Computed properties of Be2GeSiP4 (I-4)

The starting structure is a calculated one from the Open Quantum Materials Database.

How was it computed?
Structure relaxed by r2SCAN in the program VASP. Relaxed separately: the hybrid HSE06 (VASP), PBEsol (GPAW) and the machine-learned potential MACE-MPA-0+D3(BJ).

Computing times, on virtual CPUs of a shared Intel Xeon server
Method | k-points | One run
r2SCAN (VASP) | 7×7×7 | not given
r2SCAN (GPAW) | 7×7×7 | 97 s on 2 CPUs
PBEsol (GPAW) | 7×7×7 | 45 s on 2 CPUs
SCAN (GPAW) | 7×7×7 | 2.2 min on 2 CPUs
OFR2 (VASP) | 7×7×7 | not given
SCAN0 (VASP) | 3×3×3 | not given
HSE06 (VASP) | 3×3×3 | not given
MACE-MPA-0+D3(BJ) | n/a | under 1 s on 1 CPU
One run is the wall time to compute the 8-atom cell from scratch, at fixed geometry with those k-points, plus any analysis of its bands, orbitals and charges, which differs between methods. Semilocal runs correct the energies, forces and stresses of SCAN0 (VASP) and HSE06 (VASP) for a coarse k-mesh, and a single run's time leaves them out.

The formation energy's elemental references include orthorhombic P. The HSE06 k-mesh is coarse, which can put its gap about 0.05 eV off.

Where are the atoms?
The crystal is tetragonal, I-4 (No. 82), with a = 5.150 Å, c = 10.292 Å. Its sites are Be 2a (0, 0, 0), 2d (1/2, 0, 1/4); Si 2c (0, 1/2, 1/4); P 8g (0.269, 0.256, 0.3726); Ge 2b (0, 0, 1/2). Be has 4 P at 2.17 to 2.18 Å; Si has 4 P at 2.25 Å; Ge has 4 P at 2.32 Å.

What does the calculation predict?
Property | r2SCAN | HSE06 | PBEsol | MACE-MPA-0+D3(BJ)
Band gap (eV) | 1.10 | 1.58 | 0.70 | n/a
Formation energy (eV/atom) | −0.396 | −0.394 | −0.335 | −0.329
Volume per atom (Å³) | 17.06 | 16.91 | 16.98 | 16.56
Bulk modulus (GPa) | 96 | n/a | 94 | 99
Harmonic-mean electron mass (m_e) | 0.329 | n/a | 0.318 | n/a
Harmonic-mean hole mass (m_e) | 0.29 | n/a | 0.27 | n/a
Shear modulus (GPa) | 74 | n/a | 67 | 54

In r2SCAN the gap is indirect; the valence edge is mainly P p; the conduction edge is mainly Ge s and P p. SCAN0 typically makes a semiconductor's gap 0.7 eV too wide. The hybrid SCAN0 in the program VASP disagrees on the band gap, giving 2.38 eV.

What is known of its stability?
At 0 K, PBEsol finds no imaginary vibration at the zone centre.